Relaxed structures: Ga5Al5C6N2

Shear strain was applied to Ga5Al5C6N2 between [11-20] and [1-100]. The strain is the decrease of the right angle between them, in hundredths of a radian. Only the atoms relaxed in the strained cells.

Ga5Al5C6N2 (P3m1), +1.8% shear strain between [11-20] and [1-100], relaxed in PBEsol (Quantum ESPRESSO):
18
Lattice="1.6787 2.8779 0 1.6272 -2.8482 0 0 0 -22.2461" pbc="T T T"
Ga 1.681 0.971 -21.298
C 1.662 0.97 -19.364
Ga 0.015 0.001 -18.939
Ga 1.657 0.97 -16.848
C 0.01 0.001 -16.571
Al 0.003 0.001 -14.582
N 1.657 0.97 -13.977
Ga 1.664 0.97 -12.056
C 0 0.001 -11.098
Al 1.631 -0.94 -10.043
C 1.646 -0.94 -8.154
Al 3.293 0.029 -7.74
Ga 1.649 -0.94 -5.809
C 3.295 0.029 -5.513
Al 3.302 0.029 -3.529
N 1.648 -0.941 -2.912
Al 1.642 -0.94 -1.057
C 3.3 0.029 -0.181

Ga5Al5C6N2 (P3m1), +3.6% shear strain between [11-20] and [1-100], relaxed in PBEsol (Quantum ESPRESSO):
18
Lattice="1.7045 2.8928 0 1.6014 -2.8333 0 0 0 -22.2461" pbc="T T T"
Ga 1.709 0.992 -21.296
C 1.672 0.987 -19.363
Ga 0.031 0.003 -18.937
Ga 1.661 0.987 -16.848
C 0.02 0.003 -16.571
Al 0.007 0.003 -14.582
N 1.661 0.988 -13.978
Ga 1.674 0.987 -12.058
C 1.602 -2.831 -11.099
Al 1.609 -0.928 -10.043
C 1.638 -0.928 -8.155
Al 3.279 0.057 -7.74
Ga 1.644 -0.928 -5.809
C 3.284 0.057 -5.513
Al 3.298 0.056 -3.529
N 1.642 -0.93 -2.912
Al 1.631 -0.928 -1.056
C 3.294 0.055 -0.182

Ga5Al5C6N2 (P3m1), +5.4% shear strain between [11-20] and [1-100], relaxed in PBEsol (Quantum ESPRESSO):
18
Lattice="1.7303 2.9077 0 1.5757 -2.8184 0 0 0 -22.2461" pbc="T T T"
Ga 1.74 1.017 -21.294
C 1.681 1.007 -19.362
Ga 0.046 0.007 -18.935
Ga 1.667 1.006 -16.847
C 0.033 0.006 -16.571
Al 0.012 0.007 -14.581
N 1.666 1.008 -13.979
Ga 1.685 1.006 -12.057
C 0.003 0.006 -11.101
Al 1.587 -0.919 -10.044
C 1.63 -0.918 -8.154
Al 3.265 0.083 -7.742
Ga 1.638 -0.917 -5.811
C 3.271 0.083 -5.513
Al 3.292 0.081 -3.529
N 1.635 -0.921 -2.912
Al 1.619 -0.917 -1.056
C 3.284 0.078 -0.185
